InSnSb (Cm)

The starting structure is a calculated one from the Alexandria database (agm002088923).

How was it computed?
We optimised the atoms and lattice with plane-wave PBEsol in our DFT code, keeping the symmetry. We then ran the hybrid HSE06 (our DFT code) and r2SCAN (VASP) on the result. For comparison we relaxed it with the machine-learned potential PET-MAD-S 1.6.

Computing times, on virtual CPUs of a shared AMD EPYC server
Method | k-points | One run
PBEsol (our DFT code) | 9×9×5 | 2 min on 1 CPU
TM (VASP) | 9×9×5 | not given
r2SCAN (VASP) | 9×9×5 | not given
HSE06 (our DFT code) | 9×9×5 | 4.4 min on 8 CPUs
PET-MAD-S 1.6 | n/a | under 1 s on 1 CPU
One run is the wall time to compute the 6-atom cell from scratch, at fixed geometry with those k-points, plus any analysis of its bands, orbitals and charges, which differs between methods.

HSE06 tends to make a metal's bands too wide and its moments too large, so a GGA is often nearer to measurement. The density of states is a broadened average over interpolated bands, and can be 20% or more from the value at the Fermi level itself.

Where are the atoms?
data_InSnSb
_symmetry_space_group_name_H-M 'Cm'
_symmetry_Int_Tables_number 8
_cell_length_a 6.612
_cell_length_b 5.9
_cell_length_c 8.542
_cell_angle_alpha 90
_cell_angle_beta 103.7
_cell_angle_gamma 90
loop_
_atom_site_label
_atom_site_fract_x
_atom_site_fract_y
_atom_site_fract_z
In1 0.9914 0 0.9892
In2 0.0828 0 0.598
Sn1 0.332 0 0.3306
Sn2 0.4325 0 0.9324
Sb1 0.648 0 0.6639
Sb2 0.7628 0 0.2593

What does the calculation predict?
Formation energy (eV/atom): PBEsol gives −0.014, PET-MAD-S 1.6 gives 0.026
Volume per atom (Å³): PBEsol gives 26.98, PET-MAD-S 1.6 gives 28.07
Bulk modulus (GPa): PET-MAD-S 1.6 gives 43
Density of states within 0.4 eV of E_F (states/eV per atom): PBEsol gives 0.45, HSE06 gives 0.38, r2SCAN gives 0.41

It has no band gap in PBEsol. It has none in HSE06 either.

What is known of its stability?
At 0 K, PET-MAD-S 1.6 finds no imaginary vibration in a supercell of 24 atoms.